Pb3CdSnS5 (I4mm)

The starting structure is that of Pb4SnS5 (I4/mmm), with 1/4 of the Pb replaced by Cd in one ordered arrangement.

Method
Structure relaxed by PBEsol in the program VASP. Also run on that structure: the hybrid HSEsol (VASP) and r2SCAN (VASP). Relaxed separately: the machine-learned potential PET-OMAD-S.

Computing times, on virtual CPUs of a shared server
Method | k-points | One run
PBEsol (VASP) | 6×6×6 | 4.2 min on 1 CPU
r2SCAN (VASP) | 6×6×6 | 5 min on 4 CPUs
HSEsol (VASP) | 3×3×3 | 3.8 min on 4 CPUs
PET-OMAD-S | n/a | under 1 s on 1 CPU
One run is the wall time to compute the 10-atom cell from scratch, at fixed geometry with those k-points, plus any analysis of its bands, orbitals and charges, which differs between methods.

A machine-learned potential finds that this structure, once disturbed, distorts and gains at least 10 meV per atom. Spin-orbit coupling is left out of the properties listed below, though the crystal holds Pb. The formation energy's elemental references include the S8 molecule.

Structure
data_Pb3CdSnS5
_symmetry_space_group_name_H-M 'I4mm'
_symmetry_Int_Tables_number 107
_cell_length_a 4.117
_cell_length_b 4.117
_cell_length_c 28.733
_cell_angle_alpha 90
_cell_angle_beta 90
_cell_angle_gamma 90
loop_
_atom_site_label
_atom_site_fract_x
_atom_site_fract_y
_atom_site_fract_z
S1 0 0 0.4911
S2 0 0 0.3104
S3 0 0 0.9021
S4 0 0 0.1013
S5 0 0 0.6988
Cd1 0 0 0.4005
Sn1 0 0 0.994
Pb1 0 0 0.5982
Pb2 0 0 0.1996
Pb3 0 0 0.804

Cd has 6 S at 2.59 to 2.91 Å; Sn has 6 S at 2.64 to 3.08 Å; Pb has 6 S at 2.82 to 3.18 Å.

Properties
Property | Method and value
Band gap (eV) | PBEsol gives 0.04, HSEsol gives 0.49, r2SCAN gives 0.28
Formation energy (eV/atom) | PBEsol gives −0.512, PET-OMAD-S gives −0.517
Volume per atom (Å³) | PBEsol gives 24.35, PET-OMAD-S gives 24.29

Stability
At 0 K, PET-OMAD-S finds it unstable, with imaginary vibration at the zone centre (down to 60i cm⁻¹).